Relaxed structures: SnSiGe2O8

Shear strain was applied to SnSiGe2O8 between [001] and [010]. The strain is the decrease of the right angle between them, in hundredths of a radian. Indices refer to the conventional cell of the ordered crystal (P2/m). Only the atoms relaxed in the strained cells.

SnSiGe2O8 (P2/m), +1.12% shear strain between [001] and [010], relaxed in PBE:
{"group": "P-1", "cell": {"a": 2.943, "b": 4.475, "c": 9.089, "alpha": 89.76, "beta": 89.36, "gamma": 90.0}, "sites": [["Ge", "2i", 0.4995, 0.5014, 0.7312], ["O", "2i", 0.0008, 0.2902, 0.3624], ["O", "2i", 0.0017, 0.6846, 0.174], ["O", "2i", 0.4987, 0.2148, 0.1082], ["O", "2i", 0.4999, 0.1836, 0.5877], ["Si", "1b", 0, 0, 0.5], ["Sn", "1a", 0, 0, 0]]}

SnSiGe2O8 (P2/m), +2.25% shear strain between [001] and [010], relaxed in PBE:
{"group": "P-1", "cell": {"a": 2.943, "b": 4.475, "c": 9.089, "alpha": 89.76, "beta": 88.71, "gamma": 89.99}, "sites": [["Ge", "2i", 0.4989, 0.5013, 0.7312], ["O", "2i", 0.0016, 0.2903, 0.3625], ["O", "2i", 0.0033, 0.6845, 0.1739], ["O", "2i", 0.4975, 0.2147, 0.1082], ["O", "2i", 0.4997, 0.1835, 0.5878], ["Si", "1b", 0, 0, 0.5], ["Sn", "1a", 0, 0, 0]]}

SnSiGe2O8 (P2/m), +3.38% shear strain between [001] and [010], relaxed in PBE:
{"group": "P-1", "cell": {"a": 2.944, "b": 4.475, "c": 9.09, "alpha": 89.76, "beta": 88.06, "gamma": 89.99}, "sites": [["Ge", "2i", 0.4984, 0.5013, 0.7312], ["O", "2i", 0.0024, 0.2906, 0.3626], ["O", "2i", 0.005, 0.6844, 0.1738], ["O", "2i", 0.4962, 0.2146, 0.1083], ["O", "2i", 0.4996, 0.1832, 0.588], ["Si", "1b", 0, 0, 0.5], ["Sn", "1a", 0, 0, 0]]}
